Relaxed structures: Mg4NiO5

In Mg4NiO5, one Ni atom in 5 was replaced by Fe or Ga. All runs used one cell of 50 atoms, in which the atoms and the lattice relaxed.

Mg4NiO5 (C2/m), spin-polarized, relaxed in PBEsol:
{"group": "C2/m", "cell": {"a": 9.825, "b": 2.975, "c": 7.255, "beta": 119.38}, "sites": [["Mg", "4i", 0.0976, 0.5, 0.3949], ["Mg", "4i", 0.2028, 0, 0.8008], ["Ni", "2a", 0, 0, 0], ["O", "2c", 0, 0, 0.5], ["O", "4i", 0.1011, 0.5, 0.9008], ["O", "4i", 0.2005, 0, 0.301]]}

Fe substituting for Ni in Mg4NiO5 (C2/m), 1 in 5, spin-polarized, relaxed in r2SCAN:
{"group": "C2/m", "cell": {"a": 9.853, "b": 14.848, "c": 7.278, "beta": 119.42}, "sites": [["Fe", "2a", 0, 0, 0], ["Mg", "4i", 0.0976, 0.5, 0.3961], ["Mg", "4i", 0.2041, 0, 0.7997], ["Mg", "8j", 0.0979, 0.2999, 0.3961], ["Mg", "8j", 0.0987, 0.1001, 0.3975], ["Mg", "8j", 0.2013, 0.3998, 0.7993], ["Mg", "8j", 0.2027, 0.2001, 0.8007], ["Ni", "4g", 0, 0.1995, 0], ["Ni", "4g", 0, 0.3997, 0], ["O", "2c", 0, 0, 0.5], ["O", "4h", 0, 0.2001, 0.5], ["O", "4h", 0, 0.3995, 0.5], ["O", "4i", 0.1012, 0.5, 0.8996], ["O", "4i", 0.2049, 0, 0.3079], ["O", "8j", 0.101, 0.2996, 0.8998], ["O", "8j", 0.1033, 0.1003, 0.8983], ["O", "8j", 0.1999, 0.3997, 0.3008], ["O", "8j", 0.2002, 0.1999, 0.3009]]}

Fe substituting for Ni in Mg4NiO5 (C2/m), 1 in 5, spin-polarized, relaxed in PBEsol:
{"group": "C2/m", "cell": {"a": 9.854, "b": 14.866, "c": 7.276, "beta": 119.43}, "sites": [["Fe", "2a", 0, 0, 0], ["Mg", "4i", 0.0973, 0.5, 0.3949], ["Mg", "4i", 0.2053, 0, 0.8], ["Mg", "8j", 0.0974, 0.2998, 0.3945], ["Mg", "8j", 0.0981, 0.1004, 0.3967], ["Mg", "8j", 0.2012, 0.3996, 0.7996], ["Mg", "8j", 0.2035, 0.2001, 0.8014], ["Ni", "4g", 0, 0.1989, 0], ["Ni", "4g", 0, 0.3997, 0], ["O", "2c", 0, 0, 0.5], ["O", "4h", 0, 0.2001, 0.5], ["O", "4h", 0, 0.3997, 0.5], ["O", "4i", 0.1008, 0.5, 0.9001], ["O", "4i", 0.2026, 0, 0.3042], ["O", "8j", 0.1012, 0.2997, 0.9004], ["O", "8j", 0.1029, 0.0992, 0.8992], ["O", "8j", 0.2002, 0.3998, 0.3014], ["O", "8j", 0.2003, 0.1997, 0.301]]}

Ga substituting for Ni in Mg4NiO5 (C2/m), 1 in 5, spin-polarized, relaxed in r2SCAN:
{"group": "C2/m", "cell": {"a": 9.86, "b": 14.912, "c": 7.274, "beta": 119.76}, "sites": [["Ga", "2a", 0, 0, 0], ["Mg", "4i", 0.0957, 0.5, 0.3925], ["Mg", "4i", 0.2055, 0, 0.801], ["Mg", "8j", 0.0977, 0.2998, 0.3954], ["Mg", "8j", 0.0983, 0.1009, 0.3988], ["Mg", "8j", 0.2006, 0.3992, 0.7994], ["Mg", "8j", 0.2035, 0.2004, 0.8018], ["Ni", "4g", 0, 0.2033, 0], ["Ni", "4g", 0, 0.399, 0], ["O", "2c", 0, 0, 0.5], ["O", "4h", 0, 0.1993, 0.5], ["O", "4h", 0, 0.4007, 0.5], ["O", "4i", 0.1037, 0.5, 0.8972], ["O", "4i", 0.1932, 0, 0.2916], ["O", "8j", 0.0981, 0.0942, 0.902], ["O", "8j", 0.1056, 0.3006, 0.8966], ["O", "8j", 0.2009, 0.2, 0.3032], ["O", "8j", 0.2016, 0.4001, 0.3028]]}

Ga substituting for Ni in Mg4NiO5 (C2/m), 1 in 5, spin-polarized, relaxed in PBEsol:
{"group": "C2/m", "cell": {"a": 9.86, "b": 14.935, "c": 7.274, "beta": 119.73}, "sites": [["Ga", "2a", 0, 0, 0], ["Mg", "4i", 0.0953, 0.5, 0.3912], ["Mg", "4i", 0.2067, 0, 0.8014], ["Mg", "8j", 0.0972, 0.2998, 0.3941], ["Mg", "8j", 0.0979, 0.101, 0.398], ["Mg", "8j", 0.2006, 0.3992, 0.7996], ["Mg", "8j", 0.204, 0.2004, 0.8023], ["Ni", "4g", 0, 0.2032, 0], ["Ni", "4g", 0, 0.3985, 0], ["O", "2c", 0, 0, 0.5], ["O", "4h", 0, 0.1994, 0.5], ["O", "4h", 0, 0.4006, 0.5], ["O", "4i", 0.1031, 0.5, 0.8982], ["O", "4i", 0.1937, 0, 0.2922], ["O", "8j", 0.0982, 0.0944, 0.9025], ["O", "8j", 0.1051, 0.3003, 0.8973], ["O", "8j", 0.2003, 0.1999, 0.3021], ["O", "8j", 0.2014, 0.3999, 0.3026]]}
